Computed properties of Zn2LaBiO6 (R-3)

Zn2LaBiO6 was derived from Ca2LaBiO6 (R-3) by replacing Ca by Zn.

Method
Structure relaxed by PBEsol in the program VASP. Relaxed separately: the hybrid HSE06 (VASP) and the machine-learned potential MACE-MPA-0+D3(BJ).

Computing times, on virtual CPUs of a shared Intel Xeon server
Method | k-points | One run
PBEsol (VASP) | 5×5×5 | 5.2 min on 1 CPU
r2SCAN (VASP) | 5×5×5 | 5.5 min on 6 CPUs
DSH (VASP) | 3×3×3 | 6.3 min on 12 CPUs
HSE06 (VASP) | 3×3×3 | 7.6 min on 16 CPUs
MACE-MPA-0+D3(BJ) | n/a | under 1 s on 1 CPU
One run is the wall time to compute the 10-atom cell from scratch, at fixed geometry with those k-points, plus any analysis of its bands, orbitals and charges, which differs between methods. One run of DSH (VASP) leaves out the run for its permittivity. Semilocal runs correct the energies, forces and stresses of HSE06 (VASP) for a coarse k-mesh, and a single run's time leaves them out.

An atom moved by 1.5 Å as the cell relaxed, so its bonds may not be those that it was built with. The cell's proportions changed by 25% as it relaxed. Spin-orbit coupling is left out of the properties listed below, though the crystal holds Bi. The HSE06 k-mesh is coarse, which can put its gap about 0.05 eV off.

Structure
The crystal is trigonal (R-3). Its primitive cell in POSCAR format:
Zn2LaBiO6
1.0
2.7105 1.5649 5.5677
-2.7105 1.5649 5.5677
0 -3.1298 5.5677
O Zn La Bi
6 2 1 1
Direct
0.7696 0.1097 0.4169
0.2304 0.8903 0.5831
0.1097 0.4169 0.7696
0.8903 0.5831 0.2304
0.4169 0.7696 0.1097
0.5831 0.2304 0.8903
0.8058 0.8058 0.8058
0.1942 0.1942 0.1942
0 0 0
0.5 0.5 0.5

Properties
Band gap (eV): PBEsol gives 1.67, HSE06 gives 3.46
Formation energy (eV/atom): PBEsol gives −1.799, HSE06 gives −1.801, MACE-MPA-0+D3(BJ) gives −1.929
Volume per atom (Å³): PBEsol gives 14.17, HSE06 gives 14.21, MACE-MPA-0+D3(BJ) gives 14.49
Bulk modulus (GPa): PBEsol gives 130, MACE-MPA-0+D3(BJ) gives 127

In PBEsol the gap is nearly direct; the valence edge is mainly O p and Zn d; the conduction edge is mainly O p and Bi s. The hybrid DSH in the program VASP disagrees on the band gap, giving 4.38 eV.

Stability
At 0 K, PBEsol finds no imaginary vibration at the zone centre.